Relaxed structures: SrPdRuGe2

One point defect at a time was put into SrPdRuGe2: Ge vacancy; Ru vacancy. The perfect cell has 25 atoms. Its lattice was held, and the atoms relaxed.

A neutral Ge vacancy in SrPdRuGe2 (I-4m2), 25-atom cell, relaxed in r2SCAN:
24
Lattice="-6.3072 -2.1024 5.4844 2.1024 -6.3072 5.4844 -2.1024 6.3072 5.4844" pbc="T T T"
Pd 0.005 -2.142 2.791
Ru -2.083 0.021 2.783
Sr -2.102 -2.102 5.48
Sr -2.143 2.148 5.455
Ge -4.193 -4.23 6.954
Ge -0.017 -4.203 6.952
Ge -4.188 -0.001 6.952
Ge -0.012 0.025 6.954
Ge -4.205 4.205 7.02
Ru -4.262 -2.12 8.115
Ru 0.057 -2.085 8.115
Pd -2.1 -4.085 8.24
Pd -2.104 -0.12 8.24
Pd -6.307 0 8.212
Ru -4.224 2.081 8.267
Ge -2.099 -6.218 9.489
Ge -6.269 -2.102 9.502
Ge -2.106 2.013 9.489
Ge -6.346 2.102 9.502
Sr -4.164 -0.045 10.939
Sr -4.173 -4.162 10.96
Sr -0.032 -0.043 10.96
Ru -6.307 0 13.727
Pd -4.21 -2.062 13.76

A neutral Ge vacancy in SrPdRuGe2 (I-4m2), 25-atom cell, relaxed in PBEsol:
24
Lattice="-6.2673 -2.0891 5.3955 2.0891 -6.2673 5.3955 -2.0891 6.2673 5.3955" pbc="T T T"
Pd 0.01 -2.126 2.745
Ru -2.069 0.02 2.734
Sr -2.089 -2.089 5.386
Sr -2.132 2.133 5.366
Ge -4.164 -4.202 6.811
Ge -0.017 -4.175 6.81
Ge -4.161 -0.003 6.81
Ge -0.014 0.023 6.811
Ge -4.178 4.178 6.881
Ru -4.209 -2.107 8.002
Ru 0.031 -2.072 8.002
Pd -2.087 -4.044 8.114
Pd -2.092 -0.134 8.114
Pd -6.267 0 8.077
Ru -4.199 2.069 8.129
Ge -2.087 -6.177 9.361
Ge -6.229 -2.087 9.378
Ge -2.092 1.999 9.361
Ge -6.306 2.087 9.378
Sr -4.145 -4.133 10.782
Sr -4.135 -0.044 10.762
Sr -0.033 -0.045 10.782
Pd -4.188 -2.052 13.537
Ru -6.267 0 13.5

A neutral Ru vacancy in SrPdRuGe2 (I-4m2), 25-atom cell, relaxed in r2SCAN:
{"group": "I-4", "cell": {"a": 9.402, "c": 10.969}, "sites": [["Ge", "4f", 0, 0.5, 0.6228], ["Ge", "8g", 0.0972, 0.201, 0.3814], ["Ge", "8g", 0.0997, 0.1981, 0.1067], ["Pd", "2b", 0, 0, 0.5], ["Pd", "8g", 0.1003, 0.6927, 0.9983], ["Ru", "8g", 0.1033, 0.7015, 0.502], ["Sr", "2c", 0, 0.5, 0.25], ["Sr", "8g", 0.1008, 0.1958, 0.7549]]}

A neutral Ru vacancy in SrPdRuGe2 (I-4m2), 25-atom cell, relaxed in PBEsol:
{"group": "I-4", "cell": {"a": 9.343, "c": 10.791}, "sites": [["Ge", "4f", 0, 0.5, 0.6241], ["Ge", "8g", 0.0969, 0.2003, 0.3777], ["Ge", "8g", 0.0984, 0.1951, 0.1082], ["Pd", "2b", 0, 0, 0.5], ["Pd", "8g", 0.101, 0.6922, 0.9993], ["Ru", "8g", 0.1034, 0.7017, 0.5015], ["Sr", "2c", 0, 0.5, 0.25], ["Sr", "8g", 0.1014, 0.1972, 0.7541]]}
